Relaxed structures: Li3TaO4

The Li and Ta atoms of Li3TaO4 were arranged in different patterns on the sites that they share. All patterns used one cell of 16 atoms with 8 of these sites, and the atoms and the lattice relaxed.

Li3TaO4 (Pmn21), relaxed in PBEsol (VASP):
{"group": "Pmn2_1", "cell": {"a": 6.562, "b": 5.654, "c": 4.798}, "sites": [["Li", "2a", 0, 0.8121, 0.0057], ["Li", "4b", 0.244, 0.6599, 0.5071], ["O", "2a", 0, 0.165, 0.1089], ["O", "2a", 0, 0.8449, 0.6003], ["O", "4b", 0.2356, 0.3245, 0.6009], ["Ta", "2a", 0, 0.1629, 0.4978]]}

Li3TaO4 (Pmn21), relaxed in SCAN+rVV10 (VASP):
{"group": "Pmn2_1", "cell": {"a": 6.522, "b": 5.63, "c": 4.715}, "sites": [["Li", "2a", 0, 0.8099, 0.0068], ["Li", "4b", 0.243, 0.659, 0.5104], ["O", "2a", 0, 0.1641, 0.1045], ["O", "2a", 0, 0.8438, 0.599], ["O", "4b", 0.2361, 0.3248, 0.5995], ["Ta", "2a", 0, 0.1623, 0.4986]]}

Li3TaO4 (P-421m), relaxed in PBEsol (VASP):
{"group": "P-42_1m", "cell": {"a": 4.973, "c": 6.151}, "sites": [["Li", "2a", 0, 0, 0], ["Li", "2b", 0, 0, 0.5], ["Li", "2c", 0, 0.5, 0.8366], ["O", "4e", 0.1999, 0.6999, 0.1318], ["O", "4e", 0.2233, 0.7233, 0.5996], ["Ta", "2c", 0, 0.5, 0.3314]]}

Li3TaO4 (P-421m), relaxed in SCAN+rVV10 (VASP):
{"group": "P-42_1m", "cell": {"a": 4.947, "c": 6.153}, "sites": [["Li", "2a", 0, 0, 0], ["Li", "2b", 0, 0, 0.5], ["Li", "2c", 0, 0.5, 0.8327], ["O", "4e", 0.2006, 0.7006, 0.1303], ["O", "4e", 0.2244, 0.7244, 0.6016], ["Ta", "2c", 0, 0.5, 0.3266]]}

Li3TaO4 (Pm), relaxed in PBEsol (VASP):
{"group": "Pm", "cell": {"a": 3.729, "b": 3.727, "c": 6.845, "beta": 90.0}, "sites": [["Li", "1a", 0.0547, 0, 0.2446], ["Li", "1a", 0.5549, 0, 0.9131], ["Li", "1b", 0.5547, 0.5, 0.2448], ["O", "1a", 0.0549, 0, 0.7568], ["O", "1a", 0.5547, 0, 0.1752], ["O", "1b", 0.0548, 0.5, 0.408], ["O", "1b", 0.5549, 0.5, 0.7565], ["Ta", "1b", 0.0549, 0.5, 0.6702]]}

Li3TaO4 (Pmma), relaxed in PBEsol (VASP):
{"group": "Pmma", "cell": {"a": 6.117, "b": 3.818, "c": 6.891}, "sites": [["Li", "2f", 0.25, 0.5, 0.921], ["Li", "4i", 0.0179, 0, 0.1681], ["O", "2e", 0.25, 0, 0.4248], ["O", "2e", 0.25, 0, 0.9827], ["O", "4j", 0.0303, 0.5, 0.6857], ["Ta", "2f", 0.25, 0.5, 0.4742]]}

Li3TaO4 (Pmma), relaxed in SCAN+rVV10 (VASP):
{"group": "Pmma", "cell": {"a": 6.12, "b": 3.785, "c": 6.837}, "sites": [["Li", "2f", 0.25, 0.5, 0.9225], ["Li", "4i", 0.0199, 0, 0.1682], ["O", "2e", 0.25, 0, 0.4228], ["O", "2e", 0.25, 0, 0.9821], ["O", "4j", 0.0307, 0.5, 0.687], ["Ta", "2f", 0.25, 0.5, 0.4784]]}
